Relaxed structures: AuScSbCl

In AuScSbCl at 1.5 GPa, every Sc atom was replaced by Al, Fe or In. Each began in the structure of AuScSbCl, and the atoms and the lattice relaxed at 1.5 GPa within its symmetry.

AuScSbCl (R3m), at 1.5 GPa, relaxed in LAK (VASP):
{"group": "R3m", "cell": {"a": 4.45, "c": 18.335}, "sites": [["Au", "3a", 0, 0, 0.9493], ["Cl", "3a", 0, 0, 0.773], ["Sb", "3a", 0, 0, 0.2665], ["Sc", "3a", 0, 0, 0.5112]]}

AuScSbCl (R3m), at 1.5 GPa, relaxed in vdW-DF (SIESTA):
{"group": "R3m", "cell": {"a": 4.507, "c": 17.878}, "sites": [["Au", "3a", 0, 0, 0.0371], ["Cl", "3a", 0, 0, 0.2298], ["Sb", "3a", 0, 0, 0.7416], ["Sc", "3a", 0, 0, 0.4915]]}

AuAlSbCl (R3m), at 1.5 GPa, relaxed in PBE (Quantum ESPRESSO):
{"group": "R3m", "cell": {"a": 4.048, "c": 20.457}, "sites": [["Al", "3a", 0, 0, 0.4962], ["Au", "3a", 0, 0, 0.0177], ["Cl", "3a", 0, 0, 0.2345], ["Sb", "3a", 0, 0, 0.7516]]}

AuAlSbCl (R3m), at 1.5 GPa, relaxed in AM05 (VASP):
{"group": "R3m", "cell": {"a": 3.992, "c": 19.981}, "sites": [["Al", "3a", 0, 0, 0.497], ["Au", "3a", 0, 0, 0.0167], ["Cl", "3a", 0, 0, 0.2357], ["Sb", "3a", 0, 0, 0.7506]]}

AuAlSbCl (R3m), at 1.5 GPa, relaxed in LAK (VASP):
{"group": "R3m", "cell": {"a": 4.09, "c": 20.506}, "sites": [["Al", "3a", 0, 0, 0.4945], ["Au", "3a", 0, 0, 0.0176], ["Cl", "3a", 0, 0, 0.2348], ["Sb", "3a", 0, 0, 0.7531]]}

AuAlSbCl (R3m), at 1.5 GPa, relaxed in vdW-DF (SIESTA):
{"group": "R3m", "cell": {"a": 4.164, "c": 20.463}, "sites": [["Al", "3a", 0, 0, 0.4952], ["Au", "3a", 0, 0, 0.0134], ["Cl", "3a", 0, 0, 0.2386], ["Sb", "3a", 0, 0, 0.7528]]}

AuInSbCl (R3m), at 1.5 GPa, relaxed in AM05 (VASP):
{"group": "R3m", "cell": {"a": 4.165, "c": 20.332}, "sites": [["Au", "3a", 0, 0, 0.983], ["Cl", "3a", 0, 0, 0.7551], ["In", "3a", 0, 0, 0.5005], ["Sb", "3a", 0, 0, 0.2614]]}

AuInSbCl (R3m), at 1.5 GPa, relaxed in LAK (VASP):
{"group": "R3m", "cell": {"a": 4.303, "c": 21.113}, "sites": [["Au", "3a", 0, 0, 0.02], ["Cl", "3a", 0, 0, 0.2416], ["In", "3a", 0, 0, 0.5002], ["Sb", "3a", 0, 0, 0.7381]]}

AuInSbCl (R3m), at 1.5 GPa, relaxed in vdW-DF (SIESTA):
{"group": "R3m", "cell": {"a": 4.353, "c": 21.097}, "sites": [["Au", "3a", 0, 0, 0.0139], ["Cl", "3a", 0, 0, 0.2473], ["In", "3a", 0, 0, 0.5012], ["Sb", "3a", 0, 0, 0.7376]]}
